Relaxed structures: In4AlN5

In In4AlN5, one N atom in 25 (site 3 of 3) was replaced by C or O. All runs used one cell of 50 atoms, in which the atoms and the lattice relaxed.

C substituting for N (site 3 of 3) in In4AlN5 (I-4m2), 1 in 25, spin-polarized, relaxed in r2SCAN:
50
Lattice="-6.8463 3.4499 0 3.4224 6.8983 0 -1.7119 5.1741 -12.2852" pbc="T T T"
Al -5.143 8.616 -12.281
Al -1.705 8.631 -12.281
Al -1.713 12.073 -12.281
Al -1.713 5.248 -12.247
Al -5.135 11.999 -12.247
N -3.424 8.624 -11.359
N -6.834 8.648 -11.328
N -0.014 8.599 -11.328
N -3.406 12.037 -11.336
N -0.019 12.109 -11.336
In 0.007 10.355 -10.068
In -3.432 13.791 -10.068
In -3.435 6.918 -10.026
In -6.847 10.348 -10.005
In -3.413 10.329 -10.026
N 1.711 10.348 -8.753
N -5.152 6.904 -8.738
N -1.723 6.902 -8.721
N -5.125 10.345 -8.721
N -1.695 10.343 -8.738
In -1.714 5.166 -7.454
In -5.133 12.081 -7.454
In -1.713 12.073 -7.457
In -5.137 8.618 -7.438
In -1.711 8.629 -7.438
N -3.424 5.171 -6.153
N -3.424 12.076 -6.153
N -0.006 5.167 -6.145
N -3.424 8.624 -6.135
N 0.005 8.63 -6.145
In -0.01 3.444 -4.855
In -3.414 3.455 -4.855
In -3.425 6.889 -4.858
In -0.001 6.899 -4.869
In -3.423 10.358 -4.858
N -5.142 6.884 -3.563
N -1.704 6.88 -3.563
N 1.703 6.917 -3.563
N -1.705 10.363 -3.563
N -1.712 3.449 -3.537
In 1.736 5.175 -2.299
In -1.737 8.622 -2.299
In -1.719 1.724 -2.245
In -5.135 5.174 -2.246
In -1.705 5.175 -2.245
N -0.004 1.764 -0.926
N -3.42 5.135 -0.926
N 0.031 5.179 -0.931
C -3.424 8.624 -0.852
N -0.032 8.618 -0.931

C substituting for N (site 3 of 3) in In4AlN5 (I-4m2), 1 in 25, spin-polarized, relaxed in PBEsol:
50
Lattice="-6.8426 3.4459 0 3.4209 6.8909 0 -1.7108 5.1684 -12.2327" pbc="T T T"
Al -1.711 5.233 -12.203
Al -5.138 8.606 -12.229
Al -1.705 8.622 -12.229
Al -5.132 11.995 -12.203
Al -1.711 12.059 -12.227
N -6.83 8.638 -11.278
N -3.422 8.614 -11.305
N -0.014 8.59 -11.278
N -3.405 12.025 -11.284
N -0.017 12.094 -11.284
In -3.432 6.909 -9.981
In -6.843 10.337 -9.962
In -3.412 10.319 -9.981
In 0.008 10.342 -10.023
In -3.43 13.777 -10.023
N -5.149 6.896 -8.699
N -1.721 6.895 -8.683
N -5.122 10.333 -8.683
N -1.694 10.332 -8.699
N 1.71 10.337 -8.714
In -1.714 5.161 -7.421
In -5.133 8.608 -7.406
In -1.71 8.62 -7.406
In -5.129 12.067 -7.421
In -1.711 12.059 -7.423
N -3.422 5.167 -6.125
N -0.006 5.162 -6.119
N -3.422 8.614 -6.109
N 0.005 8.62 -6.119
N -3.422 12.061 -6.125
In -0.009 3.44 -4.835
In -3.413 3.451 -4.835
In -3.423 6.883 -4.834
In 0 6.891 -4.849
In -3.42 10.345 -4.834
N -1.711 3.446 -3.525
N -5.141 6.879 -3.547
N -1.701 6.877 -3.548
N 1.7 6.905 -3.548
N -1.702 10.349 -3.547
In 1.739 5.169 -2.277
In -1.74 8.613 -2.277
In -1.717 1.72 -2.24
In -5.132 5.169 -2.24
In -1.705 5.171 -2.24
N -0.004 1.761 -0.928
N -3.418 5.13 -0.928
N 0.023 5.174 -0.929
C -3.422 8.614 -0.867
N -0.024 8.608 -0.929

O substituting for N (site 3 of 3) in In4AlN5 (I-4m2), 1 in 25, relaxed in r2SCAN:
50
Lattice="-6.8757 3.4436 0 3.438 6.8875 0 -1.7188 5.1655 -12.2292" pbc="T T T"
Al -1.721 5.21 -12.196
Al -5.159 8.609 -12.224
Al -1.717 8.609 -12.224
Al -5.155 12.008 -12.196
N -6.89 8.598 -11.327
N -3.438 8.609 -11.32
N 0.014 8.621 -11.327
N 0.009 12.041 -11.329
N -3.447 12.065 -11.329
In -3.437 6.888 -10
In -6.876 10.331 -9.998
In -3.438 10.33 -10
In 0.002 10.332 -9.986
In -3.439 13.774 -9.986
N -5.154 6.885 -8.714
N -1.717 6.887 -8.715
N -5.158 10.331 -8.715
N -1.722 10.334 -8.714
N 1.719 10.331 -8.703
In -1.717 5.168 -7.408
In -5.157 8.609 -7.414
In -1.718 8.61 -7.414
In -5.158 12.05 -7.408
In -1.719 12.053 -7.41
N -3.439 5.166 -6.113
N 0.003 5.165 -6.11
N -3.438 8.609 -6.119
N -0.003 8.609 -6.11
N -3.436 12.052 -6.113
In -3.437 3.447 -4.826
In -0.001 3.44 -4.826
In -3.437 6.89 -4.833
In 0 6.887 -4.827
In -3.439 10.329 -4.833
N -1.719 3.444 -3.518
N -5.143 6.885 -3.51
N -1.729 6.883 -3.508
N 1.729 6.892 -3.508
N -1.732 10.333 -3.51
In 1.653 5.166 -2.276
In -1.653 8.609 -2.276
In -1.712 1.731 -2.228
In -5.157 5.165 -2.226
In -1.725 5.156 -2.228
N 0.001 1.719 -0.911
N -3.439 5.168 -0.911
N 0.009 5.165 -0.909
O -3.438 8.609 -0.881
N -0.009 8.61 -0.909
Al 0 6.887 0

O substituting for N (site 3 of 3) in In4AlN5 (I-4m2), 1 in 25, relaxed in PBEsol:
50
Lattice="-6.8719 3.4415 0 3.4361 6.8834 0 -1.7179 5.1625 -12.1777" pbc="T T T"
Al -5.155 8.605 -12.172
Al -1.716 8.604 -12.172
Al -1.72 5.205 -12.145
Al -5.152 12.003 -12.145
N -6.885 8.592 -11.275
N -3.436 8.604 -11.268
N 0.013 8.616 -11.275
N 0.009 12.033 -11.277
N -3.444 12.058 -11.277
In -3.435 6.884 -9.955
In -6.872 10.325 -9.955
In -3.437 10.324 -9.955
In 0.001 10.326 -9.941
In -3.437 13.766 -9.941
N -5.15 6.881 -8.675
N -1.716 6.883 -8.676
N -5.156 10.325 -8.676
N -1.721 10.327 -8.675
N 1.718 10.325 -8.664
In -1.716 5.165 -7.376
In -5.154 8.604 -7.382
In -1.717 8.605 -7.382
In -5.155 12.043 -7.376
In -1.718 12.046 -7.379
N -3.437 5.163 -6.088
N 0.003 5.162 -6.084
N -3.436 8.604 -6.094
N -0.003 8.604 -6.084
N -3.435 12.045 -6.088
In -3.435 3.445 -4.806
In -0.001 3.438 -4.806
In -3.435 6.885 -4.814
In 0 6.883 -4.808
In -3.437 10.323 -4.814
N -1.718 3.442 -3.506
N -5.14 6.88 -3.498
N -1.728 6.877 -3.496
N 1.729 6.889 -3.496
N -1.731 10.328 -3.498
In 1.651 5.163 -2.271
In -1.651 8.603 -2.271
In -1.712 1.731 -2.221
In -5.154 5.162 -2.219
In -1.724 5.153 -2.221
N 0.001 1.719 -0.911
N -3.436 5.165 -0.911
N 0.009 5.162 -0.908
O -3.436 8.604 -0.879
N -0.008 8.605 -0.908
Al 0 6.883 0.001
